HfZrSn2O8 (Cmm2)

This crystal was built from HfZrTi2O8 (Cmm2; itself made from TiO2 by substitution) by replacing Ti by Sn.

PBE: plane-wave DFT (GPAW), gave the structure
PBE0: hybrid DFT (VASP), at the PBE geometry
MACE-MPA-0+D3(BJ): machine-learned potential, relaxed for itself

Computing times, on virtual CPUs of a shared server
Method | k-points | One run
PBE (GPAW) | 6×6×5 | 3 min on 8 CPUs
PBE0 (VASP) | 3×3×3 | not given
MACE-MPA-0+D3(BJ) | n/a | under 1 s on 1 CPU
One run is the wall time to compute the 12-atom cell from scratch, at fixed geometry with those k-points, plus any analysis of its bands, orbitals and charges, which differs between methods.

The crystal is orthorhombic (Cmm2). Its primitive cell in extended XYZ format, in Å:
12
Lattice="-3.4318 -3.4282 0 3.4318 -3.4282 0 0 0 6.4994" pbc="T T T"
O 0 -2.101 1.608
O 2.086 -3.428 0.002
O -2.086 -3.428 0.002
O 0 -4.756 1.608
O 0 -2.084 4.876
O 2.105 -3.428 3.262
O -2.105 -3.428 3.262
O 0 -4.773 4.876
Sn 0 -3.428 6.487
Sn 0 0 4.888
Zr 0 -3.428 3.246
Hf 0 0 1.627

Hf has 6 O at 2.10 to 2.11 Å; Zr has 6 O at 2.11 Å; Sn has 6 O at 2.08 to 2.10 Å.

At 0 K, MACE-MPA-0+D3(BJ) finds no imaginary vibration in a supercell of 48 atoms.

Property | Method and value
Band gap (eV) | PBE gives 2.52, PBE0 gives 4.85
Formation energy (eV/atom) | PBE gives −2.504, MACE-MPA-0+D3(BJ) gives −2.747
Volume per atom (Å³) | PBE gives 12.74, MACE-MPA-0+D3(BJ) gives 12.63
Bulk modulus (GPa) | MACE-MPA-0+D3(BJ) gives 189
Harmonic-mean electron mass (m_e) | PBE gives 0.432
Harmonic-mean hole mass (m_e) | PBE gives 1.80

In PBE the gap is direct; the valence edge is mainly O p; the conduction edge is mainly Sn s and O s.